Relaxed structures: AlAsO4

In AlAsO4, one O atom in 32 (next to 2 Al and 1 As) was replaced by N, F or Cl. All runs used one cell of 48 atoms, in which the atoms and the lattice relaxed.

AlAsO4 (Cmmm), relaxed in HSE06:
{"group": "Cmmm", "cell": {"a": 5.983, "b": 6.343, "c": 2.814}, "sites": [["Al", "2a", 0, 0, 0], ["As", "2c", 0, 0.5, 0.5], ["O", "4h", 0.2008, 0, 0.5], ["O", "4i", 0, 0.3113, 0]]}

AlAsO4 (Cmmm), relaxed in r2SCAN0:
{"group": "Cmmm", "cell": {"a": 5.948, "b": 6.283, "c": 2.798}, "sites": [["Al", "2a", 0, 0, 0], ["As", "2c", 0, 0.5, 0.5], ["O", "4h", 0.2016, 0, 0.5], ["O", "4i", 0, 0.3108, 0]]}

N substituting for O (next to 2 Al and 1 As) in AlAsO4 (Cmmm), 1 in 32, spin-polarized, relaxed in r2SCAN:
{"group": "Fmm2", "cell": {"a": 11.34, "b": 12.673, "c": 12.014}, "sites": [["Al", "8d", 0.125, 0, 0.6246], ["Al", "8d", 0.1272, 0, 0.1275], ["Al", "16e", 0.1252, 0.25, 0.8749], ["As", "4a", 0, 0, 0.3756], ["As", "4a", 0, 0, 0.8725], ["As", "8b", 0.25, 0.25, 0.1248], ["As", "8c", 0, 0.2497, 0.6252], ["As", "8d", 0.2499, 0, 0.8758], ["N", "4a", 0, 0, 0.0241], ["O", "4a", 0, 0, 0.2269], ["O", "4a", 0, 0, 0.525], ["O", "4a", 0, 0, 0.7243], ["O", "8b", 0.25, 0.25, 0.2744], ["O", "8b", 0.25, 0.25, 0.4753], ["O", "8c", 0, 0.2493, 0.9752], ["O", "8c", 0, 0.2499, 0.7748], ["O", "8d", 0.2489, 0, 0.5252], ["O", "8d", 0.2493, 0, 0.7257], ["O", "16e", 0.1248, 0.1549, 0.1252], ["O", "16e", 0.1249, 0.155, 0.6248], ["O", "16e", 0.1251, 0.0951, 0.3754], ["O", "16e", 0.1262, 0.0956, 0.8734]]}

N substituting for O (next to 2 Al and 1 As) in AlAsO4 (Cmmm), 1 in 32, spin-polarized, relaxed in PBEsol:
{"group": "Fmm2", "cell": {"a": 11.394, "b": 12.71, "c": 12.04}, "sites": [["Al", "8d", 0.125, 0, 0.6248], ["Al", "8d", 0.127, 0, 0.127], ["Al", "16e", 0.1251, 0.25, 0.8749], ["As", "4a", 0, 0, 0.3756], ["As", "4a", 0, 0, 0.8733], ["As", "8b", 0.25, 0.25, 0.1248], ["As", "8c", 0, 0.2497, 0.6251], ["As", "8d", 0.2499, 0, 0.3758], ["N", "4a", 0, 0, 0.0244], ["O", "4a", 0, 0, 0.2262], ["O", "4a", 0, 0, 0.5256], ["O", "4a", 0, 0, 0.7242], ["O", "8b", 0.25, 0.25, 0.2748], ["O", "8b", 0.25, 0.25, 0.4748], ["O", "8c", 0, 0.2494, 0.9748], ["O", "8c", 0, 0.2498, 0.7753], ["O", "8d", 0.2488, 0, 0.5257], ["O", "8d", 0.2494, 0, 0.7252], ["O", "16e", 0.1248, 0.1547, 0.1252], ["O", "16e", 0.1249, 0.1548, 0.6248], ["O", "16e", 0.125, 0.0954, 0.3753], ["O", "16e", 0.1264, 0.0958, 0.8735]]}

N substituting for O (next to 2 Al and 1 As) in AlAsO4 (Cmmm), 1 in 32, spin-polarized, relaxed in r2SCAN+rVV10:
{"group": "Fmm2", "cell": {"a": 11.332, "b": 12.624, "c": 11.993}, "sites": [["Al", "8d", 0.125, 0, 0.6246], ["Al", "8d", 0.1272, 0, 0.1275], ["Al", "16e", 0.1252, 0.25, 0.8748], ["As", "4a", 0, 0, 0.3756], ["As", "4a", 0, 0, 0.8725], ["As", "8b", 0.25, 0.25, 0.1248], ["As", "8c", 0, 0.2497, 0.6252], ["As", "8d", 0.2499, 0, 0.8758], ["N", "4a", 0, 0, 0.024], ["O", "4a", 0, 0, 0.227], ["O", "4a", 0, 0, 0.5249], ["O", "4a", 0, 0, 0.7243], ["O", "8b", 0.25, 0.25, 0.2743], ["O", "8b", 0.25, 0.25, 0.4753], ["O", "8c", 0, 0.2493, 0.9753], ["O", "8c", 0, 0.2499, 0.7748], ["O", "8d", 0.2489, 0, 0.5252], ["O", "8d", 0.2493, 0, 0.7257], ["O", "16e", 0.1248, 0.1547, 0.1252], ["O", "16e", 0.1249, 0.1547, 0.6248], ["O", "16e", 0.1251, 0.0954, 0.3754], ["O", "16e", 0.1262, 0.0959, 0.8734]]}

N substituting for O (next to 2 Al and 1 As) in AlAsO4 (Cmmm), 1 in 32, spin-polarized, relaxed in HSE06:
{"group": "Fmm2", "cell": {"a": 11.284, "b": 12.681, "c": 11.996}, "sites": [["Al", "8d", 0.125, 0, 0.6245], ["Al", "8d", 0.1273, 0, 0.1278], ["Al", "16e", 0.1252, 0.2499, 0.8748], ["As", "4a", 0, 0, 0.3756], ["As", "4a", 0, 0, 0.8722], ["As", "8b", 0.25, 0.25, 0.1248], ["As", "8c", 0, 0.2498, 0.6251], ["As", "8d", 0.2499, 0, 0.8758], ["N", "4a", 0, 0, 0.024], ["O", "4a", 0, 0, 0.2272], ["O", "4a", 0, 0, 0.5247], ["O", "4a", 0, 0, 0.7243], ["O", "8b", 0.25, 0.25, 0.2741], ["O", "8b", 0.25, 0.25, 0.4755], ["O", "8c", 0, 0.2493, 0.9755], ["O", "8c", 0, 0.25, 0.7745], ["O", "8d", 0.2489, 0, 0.525], ["O", "8d", 0.2492, 0, 0.726], ["O", "16e", 0.1248, 0.1556, 0.1251], ["O", "16e", 0.1249, 0.1557, 0.6248], ["O", "16e", 0.1251, 0.0944, 0.3754], ["O", "16e", 0.1261, 0.0949, 0.8735]]}

N substituting for O (next to 2 Al and 1 As) in AlAsO4 (Cmmm), 1 in 32, spin-polarized, relaxed in r2SCAN0:
{"group": "Fmm2", "cell": {"a": 11.219, "b": 12.562, "c": 11.929}, "sites": [["Al", "8d", 0.125, 0, 0.6244], ["Al", "8d", 0.1273, 0, 0.128], ["Al", "16e", 0.1252, 0.25, 0.8748], ["As", "4a", 0, 0, 0.3757], ["As", "4a", 0, 0, 0.872], ["As", "8b", 0.25, 0.25, 0.1248], ["As", "8c", 0, 0.2497, 0.6252], ["As", "8d", 0.2499, 0, 0.8758], ["N", "4a", 0, 0, 0.0236], ["O", "4a", 0, 0, 0.2277], ["O", "4a", 0, 0, 0.5243], ["O", "4a", 0, 0, 0.7246], ["O", "8b", 0.25, 0.25, 0.2737], ["O", "8b", 0.25, 0.25, 0.4759], ["O", "8c", 0, 0.2492, 0.9759], ["O", "8c", 0, 0.25, 0.7741], ["O", "8d", 0.249, 0, 0.5246], ["O", "8d", 0.2492, 0, 0.7264], ["O", "16e", 0.1249, 0.1554, 0.1251], ["O", "16e", 0.1249, 0.1554, 0.6248], ["O", "16e", 0.1251, 0.0947, 0.3754], ["O", "16e", 0.1261, 0.0951, 0.8734]]}

F substituting for O (next to 2 Al and 1 As) in AlAsO4 (Cmmm), 1 in 32, relaxed in r2SCAN:
{"group": "Fmm2", "cell": {"a": 11.388, "b": 12.63, "c": 12.129}, "sites": [["Al", "8d", 0.1268, 0, 0.6203], ["Al", "8d", 0.1285, 0, 0.1338], ["Al", "16e", 0.1255, 0.25, 0.3749], ["As", "4a", 0, 0, 0.3762], ["As", "4a", 0, 0, 0.8572], ["As", "8b", 0.25, 0.25, 0.1247], ["As", "8c", 0, 0.2497, 0.1247], ["As", "8d", 0.2498, 0, 0.8765], ["F", "4a", 0, 0, 0.0416], ["O", "4a", 0, 0, 0.2288], ["O", "4a", 0, 0, 0.5229], ["O", "4a", 0, 0, 0.7145], ["O", "8b", 0.25, 0.25, 0.2735], ["O", "8b", 0.25, 0.25, 0.4758], ["O", "8c", 0, 0.2488, 0.9752], ["O", "8c", 0, 0.2489, 0.7745], ["O", "8d", 0.2474, 0, 0.0262], ["O", "8d", 0.2477, 0, 0.726], ["O", "16e", 0.1242, 0.1539, 0.1253], ["O", "16e", 0.1249, 0.1552, 0.624], ["O", "16e", 0.1251, 0.0951, 0.3758], ["O", "16e", 0.1303, 0.0967, 0.8743]]}

F substituting for O (next to 2 Al and 1 As) in AlAsO4 (Cmmm), 1 in 32, relaxed in PBEsol:
{"group": "Fmm2", "cell": {"a": 11.444, "b": 12.661, "c": 12.159}, "sites": [["Al", "8d", 0.1267, 0, 0.6203], ["Al", "8d", 0.1286, 0, 0.1337], ["Al", "16e", 0.1253, 0.2497, 0.3749], ["As", "4a", 0, 0, 0.3759], ["As", "4a", 0, 0, 0.8576], ["As", "8b", 0.25, 0.25, 0.1247], ["As", "8c", 0, 0.2498, 0.1247], ["As", "8d", 0.2496, 0, 0.8765], ["F", "4a", 0, 0, 0.0395], ["O", "4a", 0, 0, 0.2276], ["O", "4a", 0, 0, 0.5233], ["O", "4a", 0, 0, 0.7143], ["O", "8b", 0.25, 0.25, 0.2743], ["O", "8b", 0.25, 0.25, 0.4751], ["O", "8c", 0, 0.2491, 0.775], ["O", "8c", 0, 0.2492, 0.9747], ["O", "8d", 0.2472, 0, 0.7257], ["O", "8d", 0.2473, 0, 0.0267], ["O", "16e", 0.1242, 0.1536, 0.1252], ["O", "16e", 0.1249, 0.1549, 0.6241], ["O", "16e", 0.1252, 0.0953, 0.3755], ["O", "16e", 0.1282, 0.0963, 0.8751]]}

F substituting for O (next to 2 Al and 1 As) in AlAsO4 (Cmmm), 1 in 32, relaxed in r2SCAN+rVV10:
{"group": "Fmm2", "cell": {"a": 11.38, "b": 12.582, "c": 12.104}, "sites": [["Al", "8d", 0.1268, 0, 0.6203], ["Al", "8d", 0.1285, 0, 0.1336], ["Al", "16e", 0.1255, 0.2499, 0.3749], ["As", "4a", 0, 0, 0.3761], ["As", "4a", 0, 0, 0.8574], ["As", "8b", 0.25, 0.25, 0.1247], ["As", "8c", 0, 0.2498, 0.1247], ["As", "8d", 0.2498, 0, 0.8765], ["F", "4a", 0, 0, 0.0412], ["O", "4a", 0, 0, 0.2287], ["O", "4a", 0, 0, 0.5229], ["O", "4a", 0, 0, 0.7146], ["O", "8b", 0.25, 0.25, 0.2735], ["O", "8b", 0.25, 0.25, 0.4759], ["O", "8c", 0, 0.2488, 0.9752], ["O", "8c", 0, 0.2489, 0.7745], ["O", "8d", 0.2474, 0, 0.0261], ["O", "8d", 0.2477, 0, 0.726], ["O", "16e", 0.1242, 0.1536, 0.1253], ["O", "16e", 0.1249, 0.1549, 0.624], ["O", "16e", 0.1251, 0.0954, 0.3757], ["O", "16e", 0.1302, 0.0969, 0.8744]]}

Cl substituting for O (next to 2 Al and 1 As) in AlAsO4 (Cmmm), 1 in 32, relaxed in r2SCAN:
{"group": "Fmm2", "cell": {"a": 11.478, "b": 12.635, "c": 12.295}, "sites": [["Al", "8d", 0.1263, 0, 0.6163], ["Al", "8d", 0.1364, 0, 0.1434], ["Al", "16e", 0.1259, 0.2499, 0.8757], ["As", "4a", 0, 0, 0.3762], ["As", "4a", 0, 0, 0.8456], ["As", "8b", 0.25, 0.25, 0.1266], ["As", "8c", 0, 0.2498, 0.6262], ["As", "8d", 0.2484, 0, 0.8776], ["Cl", "4a", 0, 0, 0.0263], ["O", "4a", 0, 0, 0.2299], ["O", "4a", 0, 0, 0.5204], ["O", "4a", 0, 0, 0.7068], ["O", "8b", 0.25, 0.25, 0.275], ["O", "8b", 0.25, 0.25, 0.477], ["O", "8c", 0, 0.2476, 0.9767], ["O", "8c", 0, 0.2488, 0.7757], ["O", "8d", 0.2423, 0, 0.7276], ["O", "8d", 0.2484, 0, 0.0266], ["O", "16e", 0.1245, 0.1549, 0.6242], ["O", "16e", 0.126, 0.0949, 0.3751], ["O", "16e", 0.1267, 0.1547, 0.1294], ["O", "16e", 0.1289, 0.0963, 0.8699]]}

Cl substituting for O (next to 2 Al and 1 As) in AlAsO4 (Cmmm), 1 in 32, relaxed in PBEsol:
{"group": "Fmm2", "cell": {"a": 11.534, "b": 12.662, "c": 12.325}, "sites": [["Al", "8d", 0.1262, 0, 0.6165], ["Al", "8d", 0.1368, 0, 0.1441], ["Al", "16e", 0.1255, 0.2495, 0.3756], ["As", "4a", 0, 0, 0.3762], ["As", "4a", 0, 0, 0.8467], ["As", "8b", 0.25, 0.25, 0.1264], ["As", "8c", 0, 0.25, 0.126], ["As", "8d", 0.248, 0, 0.8779], ["Cl", "4a", 0, 0, 0.0262], ["O", "4a", 0, 0, 0.2288], ["O", "4a", 0, 0, 0.5213], ["O", "4a", 0, 0, 0.7079], ["O", "8b", 0.25, 0.25, 0.2759], ["O", "8b", 0.25, 0.25, 0.4758], ["O", "8c", 0, 0.248, 0.9759], ["O", "8c", 0, 0.2496, 0.7762], ["O", "8d", 0.2412, 0, 0.7277], ["O", "8d", 0.2477, 0, 0.0272], ["O", "16e", 0.1248, 0.1547, 0.6242], ["O", "16e", 0.1252, 0.0957, 0.8698], ["O", "16e", 0.1262, 0.095, 0.375], ["O", "16e", 0.1271, 0.1541, 0.1289]]}

Cl substituting for O (next to 2 Al and 1 As) in AlAsO4 (Cmmm), 1 in 32, relaxed in r2SCAN+rVV10:
{"group": "Fmm2", "cell": {"a": 11.471, "b": 12.585, "c": 12.271}, "sites": [["Al", "8d", 0.1263, 0, 0.6163], ["Al", "8d", 0.1364, 0, 0.1434], ["Al", "16e", 0.1259, 0.25, 0.8757], ["As", "4a", 0, 0, 0.3762], ["As", "4a", 0, 0, 0.8456], ["As", "8b", 0.25, 0.25, 0.1266], ["As", "8c", 0, 0.2498, 0.6262], ["As", "8d", 0.2484, 0, 0.8776], ["Cl", "4a", 0, 0, 0.0261], ["O", "4a", 0, 0, 0.2299], ["O", "4a", 0, 0, 0.5203], ["O", "4a", 0, 0, 0.7068], ["O", "8b", 0.25, 0.25, 0.275], ["O", "8b", 0.25, 0.25, 0.4771], ["O", "8c", 0, 0.2476, 0.9768], ["O", "8c", 0, 0.2488, 0.7756], ["O", "8d", 0.2422, 0, 0.7277], ["O", "8d", 0.2483, 0, 0.0265], ["O", "16e", 0.1245, 0.1547, 0.6241], ["O", "16e", 0.126, 0.0952, 0.3751], ["O", "16e", 0.1267, 0.1544, 0.1294], ["O", "16e", 0.1289, 0.0966, 0.8699]]}
